Relaxed structures: CsO3Cl

Biaxial strain was applied to CsO3Cl in the (001) plane. Positive strain is tensile. The atoms and the rest of the lattice relaxed, so that the only stress is the imposed one.

CsO3Cl (Pnma), relaxed in r2SCAN (VASP):
{"group": "Pnma", "cell": {"a": 14.019, "b": 6.016, "c": 5.194}, "sites": [["Cl", "4c", 0.0803, 0.75, 0.9827], ["Cs", "4c", 0.1429, 0.25, 0.5363], ["O", "4c", 0.0642, 0.75, 0.6992], ["O", "8d", 0.1395, 0.5509, 0.042]]}

CsO3Cl (Pnma), relaxed in PBEsol (VASP):
{"group": "Pnma", "cell": {"a": 14.278, "b": 5.969, "c": 5.178}, "sites": [["Cl", "4c", 0.0858, 0.75, 0.9694], ["Cs", "4c", 0.1429, 0.25, 0.5156], ["O", "4c", 0.0629, 0.75, 0.6868], ["O", "8d", 0.1456, 0.5482, 0.0185]]}

CsO3Cl (Pnma), +1.2% biaxial strain in the (001) plane, relaxed in r2SCAN (VASP):
{"group": "Pnma", "cell": {"a": 14.208, "b": 6.086, "c": 5.131}, "sites": [["Cl", "4c", 0.0822, 0.75, 0.9831], ["Cs", "4c", 0.1428, 0.25, 0.5337], ["O", "4c", 0.0631, 0.75, 0.6977], ["O", "8d", 0.1413, 0.5533, 0.0383]]}

CsO3Cl (Pnma), +1.2% biaxial strain in the (001) plane, relaxed in PBEsol (VASP):
{"group": "Pnma", "cell": {"a": 14.446, "b": 6.041, "c": 5.115}, "sites": [["Cl", "4c", 0.0881, 0.75, 0.9698], ["Cs", "4c", 0.1427, 0.25, 0.5124], ["O", "4c", 0.0624, 0.75, 0.6859], ["O", "8d", 0.1478, 0.5507, 0.0147]]}

CsO3Cl (Pnma), +2.4% biaxial strain in the (001) plane, relaxed in r2SCAN (VASP):
{"group": "Pnma", "cell": {"a": 14.377, "b": 6.159, "c": 5.071}, "sites": [["Cl", "4c", 0.0841, 0.75, 0.9807], ["Cs", "4c", 0.1429, 0.25, 0.5284], ["O", "4c", 0.0621, 0.75, 0.6938], ["O", "8d", 0.1431, 0.5556, 0.0318]]}

CsO3Cl (Pnma), +2.4% biaxial strain in the (001) plane, relaxed in PBEsol (VASP):
{"group": "Pnma", "cell": {"a": 14.617, "b": 6.113, "c": 5.058}, "sites": [["Cl", "4c", 0.0897, 0.75, 0.9698], ["Cs", "4c", 0.1427, 0.25, 0.5087], ["O", "4c", 0.0615, 0.75, 0.6851], ["O", "8d", 0.1492, 0.553, 0.0107]]}

CsO3Cl (Pnma), +3.6% biaxial strain in the (001) plane, relaxed in r2SCAN (VASP):
{"group": "Pnma", "cell": {"a": 14.545, "b": 6.231, "c": 5.011}, "sites": [["Cl", "4c", 0.0862, 0.75, 0.9823], ["Cs", "4c", 0.1426, 0.25, 0.5263], ["O", "4c", 0.0614, 0.75, 0.6941], ["O", "8d", 0.145, 0.558, 0.0291]]}

CsO3Cl (Pnma), +3.6% biaxial strain in the (001) plane, relaxed in PBEsol (VASP):
{"group": "Pnma", "cell": {"a": 14.789, "b": 6.185, "c": 5.002}, "sites": [["Cl", "4c", 0.0918, 0.75, 0.9612], ["Cs", "4c", 0.1434, 0.25, 0.4966], ["O", "4c", 0.0609, 0.75, 0.6762], ["O", "8d", 0.1511, 0.5553, 0.9972]]}

CsO3Cl (Pnma), +3.6% biaxial strain in the (001) plane, other dimensions held, relaxed in r2SCAN (VASP):
{"group": "Pnma", "cell": {"a": 14.545, "b": 6.231, "c": 5.192}, "sites": [["Cl", "4c", 0.0866, 0.75, 0.974], ["Cs", "4c", 0.1421, 0.25, 0.5191], ["O", "4c", 0.0628, 0.75, 0.6949], ["O", "8d", 0.1451, 0.5576, 0.0208]]}

CsO3Cl (Pnma), +3.6% biaxial strain in the (001) plane, other dimensions held, relaxed in PBEsol (VASP):
{"group": "Pnma", "cell": {"a": 14.789, "b": 6.185, "c": 5.179}, "sites": [["Cl", "4c", 0.0921, 0.75, 0.9573], ["Cs", "4c", 0.143, 0.25, 0.4946], ["O", "4c", 0.062, 0.75, 0.681], ["O", "8d", 0.1511, 0.555, 0.9936]]}
